Relaxed structures: Hf2TiMoSi4

Hydrostatic pressure was applied to Hf2TiMoSi4. The atoms and the lattice relaxed at each pressure.

Hf2TiMoSi4 (Pmmm), unstable to distortion according to a learned potential, relaxed in r2SCAN (VASP):
{"group": "Pmmm", "cell": {"a": 3.666, "b": 4.588, "c": 7.524}, "sites": [["Hf", "1d", 0.5, 0, 0.5], ["Hf", "1g", 0, 0.5, 0.5], ["Mo", "1e", 0, 0.5, 0], ["Si", "2q", 0, 0, 0.2356], ["Si", "2t", 0.5, 0.5, 0.2397], ["Ti", "1b", 0.5, 0, 0]]}

Hf2TiMoSi4 (Pmmm), at 4 GPa, relaxed in r2SCAN (VASP):
{"group": "Pmmm", "cell": {"a": 3.652, "b": 4.5, "c": 7.484}, "sites": [["Hf", "1d", 0.5, 0, 0.5], ["Hf", "1g", 0, 0.5, 0.5], ["Mo", "1e", 0, 0.5, 0], ["Si", "2q", 0, 0, 0.2355], ["Si", "2t", 0.5, 0.5, 0.2398], ["Ti", "1b", 0.5, 0, 0]]}

Hf2TiMoSi4 (Pmmm), at 4 GPa, relaxed in PBE (VASP):
{"group": "Pmmm", "cell": {"a": 3.676, "b": 4.521, "c": 7.5}, "sites": [["Hf", "1d", 0.5, 0, 0.5], ["Hf", "1g", 0, 0.5, 0.5], ["Mo", "1e", 0, 0.5, 0], ["Si", "2q", 0, 0, 0.2347], ["Si", "2t", 0.5, 0.5, 0.239], ["Ti", "1b", 0.5, 0, 0]]}

Hf2TiMoSi4 (Pmmm), at 8 GPa, relaxed in r2SCAN (VASP):
{"group": "Pmmm", "cell": {"a": 3.635, "b": 4.431, "c": 7.448}, "sites": [["Hf", "1d", 0.5, 0, 0.5], ["Hf", "1g", 0, 0.5, 0.5], ["Mo", "1e", 0, 0.5, 0], ["Si", "2q", 0, 0, 0.2355], ["Si", "2t", 0.5, 0.5, 0.2398], ["Ti", "1b", 0.5, 0, 0]]}

Hf2TiMoSi4 (Pmmm), at 8 GPa, relaxed in PBE (VASP):
{"group": "Pmmm", "cell": {"a": 3.661, "b": 4.45, "c": 7.458}, "sites": [["Hf", "1d", 0.5, 0, 0.5], ["Hf", "1g", 0, 0.5, 0.5], ["Mo", "1e", 0, 0.5, 0], ["Si", "2q", 0, 0, 0.2347], ["Si", "2t", 0.5, 0.5, 0.239], ["Ti", "1b", 0.5, 0, 0]]}

Hf2TiMoSi4 (Pmmm), at 12 GPa, relaxed in r2SCAN (VASP):
{"group": "Pmmm", "cell": {"a": 3.617, "b": 4.371, "c": 7.419}, "sites": [["Hf", "1d", 0.5, 0, 0.5], ["Hf", "1g", 0, 0.5, 0.5], ["Mo", "1e", 0, 0.5, 0], ["Si", "2q", 0, 0, 0.2355], ["Si", "2t", 0.5, 0.5, 0.2398], ["Ti", "1b", 0.5, 0, 0]]}

Hf2TiMoSi4 (Pmmm), at 12 GPa, relaxed in PBE (VASP):
{"group": "Pmmm", "cell": {"a": 3.644, "b": 4.389, "c": 7.423}, "sites": [["Hf", "1d", 0.5, 0, 0.5], ["Hf", "1g", 0, 0.5, 0.5], ["Mo", "1e", 0, 0.5, 0], ["Si", "2q", 0, 0, 0.2347], ["Si", "2t", 0.5, 0.5, 0.2391], ["Ti", "1b", 0.5, 0, 0]]}

Hf2TiMoSi4 (Pmmm), at 16 GPa, relaxed in r2SCAN (VASP):
{"group": "Pmmm", "cell": {"a": 3.598, "b": 4.32, "c": 7.394}, "sites": [["Hf", "1d", 0.5, 0, 0.5], ["Hf", "1g", 0, 0.5, 0.5], ["Mo", "1e", 0, 0.5, 0], ["Si", "2q", 0, 0, 0.2355], ["Si", "2t", 0.5, 0.5, 0.2398], ["Ti", "1b", 0.5, 0, 0]]}

Hf2TiMoSi4 (Pmmm), at 16 GPa, relaxed in PBE (VASP):
{"group": "Pmmm", "cell": {"a": 3.626, "b": 4.337, "c": 7.393}, "sites": [["Hf", "1d", 0.5, 0, 0.5], ["Hf", "1g", 0, 0.5, 0.5], ["Mo", "1e", 0, 0.5, 0], ["Si", "2q", 0, 0, 0.2347], ["Si", "2t", 0.5, 0.5, 0.2391], ["Ti", "1b", 0.5, 0, 0]]}
